Relaxed structures: NiPt

In NiPt, every Ni atom was replaced by Mn, Fe, Co or Pd. Each began in the structure of NiPt, and the atoms and the lattice relaxed within its symmetry.

MnPt (Amm2), spin-polarized, not the ground state, relaxed in r2SCAN (VASP):
{"group": "Amm2", "cell": {"a": 4.535, "b": 8.326, "c": 4.85}, "sites": [["Mn", "2a", 0, 0, 0.9749], ["Mn", "4e", 0.5, 0.1748, 0.1875], ["Pt", "2b", 0.5, 0, 0.6983], ["Pt", "4d", 0, 0.1666, 0.4814]]}

MnPt (Amm2), spin-polarized, not the ground state, relaxed in PBEsol (VASP):
{"group": "Amm2", "cell": {"a": 4.473, "b": 8.142, "c": 4.737}, "sites": [["Mn", "2a", 0, 0, 0.9775], ["Mn", "4e", 0.5, 0.1727, 0.1867], ["Pt", "2b", 0.5, 0, 0.6949], ["Pt", "4d", 0, 0.1665, 0.4826]]}

FePt (Amm2), spin-polarized, relaxed in r2SCAN (VASP):
{"group": "Amm2", "cell": {"a": 4.367, "b": 7.966, "c": 4.835}, "sites": [["Fe", "2a", 0, 0, 0.9756], ["Fe", "4e", 0.5, 0.1608, 0.1892], ["Pt", "2b", 0.5, 0, 0.69], ["Pt", "4d", 0, 0.1725, 0.4835]]}

FePt (Amm2), spin-polarized, relaxed in PBEsol (VASP):
{"group": "Amm2", "cell": {"a": 4.318, "b": 7.954, "c": 4.702}, "sites": [["Fe", "2a", 0, 0, 0.9931], ["Fe", "4e", 0.5, 0.1622, 0.1783], ["Pt", "2b", 0.5, 0, 0.6826], ["Pt", "4d", 0, 0.1711, 0.4894]]}

CoPt (Amm2), spin-polarized, relaxed in PBEsol (VASP):
{"group": "Amm2", "cell": {"a": 4.257, "b": 7.914, "c": 4.621}, "sites": [["Co", "2a", 0, 0, 0.0088], ["Co", "4e", 0.5, 0.1627, 0.1677], ["Pt", "2b", 0.5, 0, 0.6844], ["Pt", "4d", 0, 0.1708, 0.4912]]}

PdPt (Cmmm), unstable to distortion according to a learned potential, relaxed in r2SCAN (VASP) (doubtful: the cells may differ in a second way, such as a distortion that only some of them made, so their differences needn't come from the stated change):
{"group": "Cmmm", "cell": {"a": 4.711, "b": 8.276, "c": 4.705}, "sites": [["Pd", "2b", 0, 0.5, 0], ["Pd", "4j", 0, 0.332, 0.5], ["Pt", "2d", 0, 0, 0.5], ["Pt", "4i", 0, 0.1646, 0]]}

PdPt (Cmmm), unstable to distortion according to a learned potential, relaxed in PBEsol (VASP) (doubtful: the cells may differ in a second way, such as a distortion that only some of them made, so their differences needn't come from the stated change):
{"group": "Cmmm", "cell": {"a": 4.669, "b": 8.201, "c": 4.667}, "sites": [["Pd", "2b", 0, 0.5, 0], ["Pd", "4j", 0, 0.3322, 0.5], ["Pt", "2d", 0, 0, 0.5], ["Pt", "4i", 0, 0.1651, 0]]}

PdPt (Amm2), held on the lattice of NiPt, relaxed in r2SCAN (VASP):
{"group": "Amm2", "cell": {"a": 4.378, "b": 7.924, "c": 4.591}, "sites": [["Pd", "2a", 0, 0, 0.004], ["Pd", "4e", 0.5, 0.1666, 0.1661], ["Pt", "2b", 0.5, 0, 0.6648], ["Pt", "4d", 0, 0.1662, 0.5049]]}

PdPt (Amm2), held on the lattice of NiPt, relaxed in PBEsol (VASP):
{"group": "Amm2", "cell": {"a": 4.327, "b": 7.859, "c": 4.572}, "sites": [["Pd", "2a", 0, 0, 0.0023], ["Pd", "4e", 0.5, 0.1666, 0.1679], ["Pt", "2b", 0.5, 0, 0.6671], ["Pt", "4d", 0, 0.1665, 0.5029]]}
